Tetragonal Sr2CdSe2F2 from first principles

This crystal was built from Ba2CdSe2F2 (P-4m2) by replacing Ba by Sr.

We optimised the atoms and lattice with plane-wave r2SCAN in our DFT code, keeping the symmetry. We then ran the hybrid HSE06 (VASP) on the result. For comparison we relaxed it with PBEsol (our DFT code) and the machine-learned potential PET-MAD-S 1.6.

Computing times, on virtual CPUs of a shared AMD EPYC server
Method | k-points | One run
r2SCAN (our DFT code) | 6×6×3 | 32 s on 1 CPU
PBEsol (our DFT code) | 6×6×3 | 33 s on 1 CPU
GLLB-SC (GPAW) | 6×6×3 | not given
mTASK (VASP) | 6×6×3 | not given
HSE06 (VASP) | 3×3×2 | not given
DD-r2SCANH (VASP) | 3×3×2 | not given
PET-MAD-S 1.6 | n/a | under 1 s on 1 CPU
One run is the wall time to compute the 7-atom cell from scratch, at fixed geometry with those k-points, plus any analysis of its bands, orbitals and charges, which differs between methods. One run of DD-r2SCANH (VASP) leaves out the run for its permittivity.

Tetragonal, P-4m2 (No. 115), with a = 4.085 Å, c = 9.347 Å
F 1c (1/2, 1/2, 1/2), 1d (0, 0, 1/2)
Se 2g (1/2, 0, 0.185)
Cd 1a (0, 0, 0)
Sr 2g (0, 1/2, 0.350)

Sr has 4 F at 2.48 Å; Cd has 4 Se at 2.68 Å.

Property | r2SCAN | HSE06 | PBEsol | PET-MAD-S 1.6
Band gap (eV) | 2.45 | 2.95 | 1.90 | n/a
Formation energy (eV/atom) | −2.706 | n/a | −2.440 | −2.731
Volume per atom (Å³) | 22.29 | n/a | 21.66 | 22.39
Mean static permittivity | 11.0 | n/a | 11.8 | n/a
Bulk modulus (GPa) | n/a | n/a | 55 | 54
Harmonic-mean electron mass (m_e) | 0.296 | n/a | 0.256 | n/a
Mean electronic permittivity | 4.43 | n/a | 4.98 | n/a
Shear modulus (GPa) | n/a | n/a | 28 | 29
Debye temperature from elasticity (K) | n/a | n/a | 274 | 278
Highest TO phonon at Γ (cm⁻¹) | 306 | n/a | 299 | 312

In r2SCAN the gap is direct; the valence edge is mainly Se p. mTASK in the program VASP disagrees on the harmonic-mean electron mass, giving 0.416 m_e. The hybrid DD-r2SCANH in the program VASP disagrees on the band gap, giving 3.83 eV.

At 0 K, r2SCAN finds no imaginary vibration at the zone centre.